Monoclinic WMo2S2Se4 from first principles

The starting structure is that of MoSe2 (R3m), with 1/3 of the Se replaced by S and 1/3 of the Mo replaced by W in one ordered arrangement.

Method
Structure relaxed by PBE+D3(BJ) in the program VASP. Also run on that structure: the hybrid HSE06@PBE (GPAW) and GLLB-SC (GPAW). Relaxed separately: the machine-learned potential PET-OMAD-S+D3(BJ).

Computing times, on virtual CPUs of a shared server
Method | k-points | One run
PBE+D3(BJ) (VASP) | 8×4×8 | not given
GLLB-SC (GPAW) | 8×4×8 | 9.5 min on 2 CPUs
HSE06@PBE (GPAW) | 5×2×5 | 10 min on 4 CPUs
PET-OMAD-S+D3(BJ) | n/a | under 1 s on 1 CPU
One run is the wall time to compute the 9-atom cell from scratch, at fixed geometry with those k-points, plus any analysis of its bands, orbitals and charges, which differs between methods.

Spin-orbit coupling is left out of the properties listed below, though the crystal holds W. The formation energy's elemental references include the S8 molecule.

Structure
The crystal is monoclinic (Cm). Its primitive cell in POSCAR format:
WMo2S2Se4
1.0
0 3.2433 0
-2.9856 0 6.6377
7.8085 -1.6216 0.2526
S Se Mo W
2 4 2 1
Direct
0.6112 0.974 0.2224
0.501 0.2492 0.0019
0.2804 0.2924 0.5608
0.161 0.5921 0.3219
0.9495 0.6281 0.899
0.8306 0.9296 0.6612
0.777 0.5544 0.554
0.109 0.2179 0.218
0.4477 0.8939 0.8955

W has 2 S at 2.39 to 2.40 and 4 Se at 2.53 Å.

Stability
At 0 K, PET-OMAD-S+D3(BJ) finds no imaginary vibration in a supercell of 36 atoms.

Properties
Property | Method and value
Band gap (eV) | PBE+D3(BJ) gives 0.82, HSE06@PBE gives 1.26, GLLB-SC gives 1.28
Formation energy (eV/atom) | PBE+D3(BJ) gives −0.754, PET-OMAD-S+D3(BJ) gives −0.794
Volume per atom (Å³) | PBE+D3(BJ) gives 18.95, PET-OMAD-S+D3(BJ) gives 17.89
Bulk modulus (GPa) | PET-OMAD-S+D3(BJ) gives 74
Harmonic-mean hole mass (m_e) | PBE+D3(BJ) gives 0.83

In PBE+D3(BJ) the gap is indirect.